Monoclinic InHgBi2Sb2 from first principles

This crystal was built from HgBiAs (P3m1) by replacing 50% of the Hg by Cd in an ordered pattern, then replacing Cd by In, then replacing As by Sb.

Method
r2SCAN: meta-GGA DFT, gave the structure
HSE06: hybrid DFT, relaxed for itself
PBEsol: plane-wave DFT, relaxed for itself

Computing times, on virtual CPUs of a shared AMD EPYC server
Method | k-points | One run
r2SCAN | 7×10×6 | 2.7 min on 1 CPU
PBEsol | 7×10×6 | 1.7 min on 1 CPU
r2SCAN+SOC | 7×10×6 | 1.9 min on 4 CPUs
HSE12 | 6×8×5 | 1.7 min on 6 CPUs
HSE06 | 6×8×5 | 1.9 min on 6 CPUs
One run is the wall time to compute the 6-atom cell from scratch, at fixed geometry with those k-points, plus any analysis of its bands, orbitals and charges, which differs between methods.

HSE06 tends to make a metal's bands too wide and its moments too large, so a GGA is often nearer to measurement. The density of states is a broadened average over interpolated bands, and can be 20% or more from the value at the Fermi level itself.

Structure
data_InHgBi2Sb2
_symmetry_space_group_name_H-M 'Pm'
_symmetry_Int_Tables_number 6
_cell_length_a 5.621
_cell_length_b 4.362
_cell_length_c 7.54
_cell_angle_alpha 90
_cell_angle_beta 90.92
_cell_angle_gamma 90
loop_
_atom_site_label
_atom_site_fract_x
_atom_site_fract_y
_atom_site_fract_z
Sb1 0.6786 0.5 0.837
Sb2 0.6944 0 0.3327
In1 0.0029 0 0.9977
Hg1 0.0115 0.5 0.5018
Bi1 0.362 0 0.6655
Bi2 0.3778 0.5 0.1653

Properties
Formation energy (eV/atom): r2SCAN gives 0.050, HSE06 gives 0.058, PBEsol gives 0.041
Volume per atom (Å³): r2SCAN gives 30.81, HSE06 gives 30.73, PBEsol gives 29.35
Bulk modulus (GPa): HSE06 gives 32, PBEsol gives 42
Density of states at E_F (states/eV per atom): r2SCAN gives 0.45, HSE06 gives 0.42, PBEsol gives 0.49
Shear modulus (GPa): HSE06 gives 12, PBEsol gives 12

It has no band gap in r2SCAN. It has none in HSE12 or HSE06 either.

Stability
At 0 K, r2SCAN finds no imaginary vibration at the zone centre, though the machine-learned potential PET-OMat-S finds a vibration that is very soft or unstable. In r2SCAN it is unstable against its elements.